Y2O2IBr (C2/m)

This crystal was derived from YOCl (R-3m) by replacing Cl by Br, then replacing 50% of the Br by I in an ordered pattern.

Structure relaxed by r2SCAN+D3(BJ) in our DFT code. Relaxed separately: the hybrid HSE06+D3(BJ) (our DFT code) and rVV10 (our DFT code).

Computing times, on virtual CPUs of a shared Intel Xeon server
Method | k-points | One run
r2SCAN+D3(BJ) (our DFT code) | 7×4×7 | 3.3 min on 2 CPUs
rVV10 (our DFT code) | 7×4×7 | 1.9 min on 2 CPUs
r2SCAN+rVV10 (our DFT code) | 7×4×7 | 1.8 min on 2 CPUs
M08-SO (VASP) | 4×2×4 | not given
HSE06+D3(BJ) (our DFT code) | 4×3×4 | 2.6 min on 2 CPUs
One run is the wall time to compute the 12-atom cell from scratch, at fixed geometry with those k-points, plus any analysis of its bands, orbitals and charges, which differs between methods. Semilocal runs correct the energies, forces and stresses of HSE06+D3(BJ) (our DFT code) for a coarse k-mesh, and a single run's time leaves them out.

Spin-orbit coupling is left out of the properties listed below, though the crystal holds I. The formation energy's elemental references include the Br2 molecule and the I2 molecule. HSE06+D3(BJ) (our DFT code): In tests on layered crystals, this functional made a layer's own lattice about 1% too small, and put the layers about 3% too close. The HSE06+D3(BJ) k-mesh is coarse, which can put its gap about 0.05 eV off.

Method | Band gap (eV) | Formation energy (eV/atom) | Volume per atom (Å³) | Harmonic-mean electron mass (m_e)
r2SCAN+D3(BJ) | 2.88 | −3.225 | 22.32 | 1.087
HSE06+D3(BJ) | 3.52 | −3.188 | 21.40 | 1.002
rVV10 | 2.36 | −3.079 | 22.70 | 1.110

In r2SCAN+D3(BJ) the gap is indirect; the valence edge is mainly I p; the conduction edge is mainly Y d. M08-SO typically makes a semiconductor's gap 1.7 eV too wide. The hybrid M08-SO in the program VASP disagrees on the band gap, giving 5.05 eV.

At 0 K, r2SCAN+D3(BJ) finds no imaginary vibration at the zone centre, though rVV10 finds almost no stiffness against one strain. Its r2SCAN+D3(BJ) energy of mixing from YOBr and YOI in the R-3m structure is −3 meV/atom.

The crystal is monoclinic (C2/m). Its primitive cell in extended XYZ format, in Å:
12
Lattice="-3.8686 0 0 0 -6.656 0.2566 1.9343 0.732 10.3735" pbc="T T T"
O 0 -0.209 4.356
O -1.934 -3.555 4.488
O -1.934 -5.715 6.274
O 0 -2.369 6.142
I 0 -4.767 1.769
I -1.934 -1.157 8.861
Br -1.934 -1.427 1.962
Br 0 -4.497 8.668
Y 0 -0.127 6.616
Y -1.934 -3.471 6.739
Y -1.934 -5.797 4.014
Y 0 -2.453 3.891